Relaxed structures: ScN

In ScN, every N atom was replaced by P, As or Sb. Each began in the structure of ScN, and the atoms and the lattice relaxed within its symmetry.

ScP (Fm-3m), relaxed in PBEsol (Quantum ESPRESSO):
{"group": "Fm-3m", "cell": {"a": 5.247}, "sites": [["P", "4b", 0, 0, 0.5], ["Sc", "4a", 0, 0, 0]]}

ScAs (Fm-3m), relaxed in PBEsol (Quantum ESPRESSO):
{"group": "Fm-3m", "cell": {"a": 5.413}, "sites": [["As", "4b", 0, 0, 0.5], ["Sc", "4a", 0, 0, 0]]}

ScSb (Fm-3m), relaxed in PBEsol (Quantum ESPRESSO):
{"group": "Fm-3m", "cell": {"a": 5.802}, "sites": [["Sb", "4b", 0, 0, 0.5], ["Sc", "4a", 0, 0, 0]]}

ScSb (Fm-3m), relaxed in SCAN (VASP):
{"group": "Fm-3m", "cell": {"a": 5.862}, "sites": [["Sb", "4b", 0, 0, 0.5], ["Sc", "4a", 0, 0, 0]]}
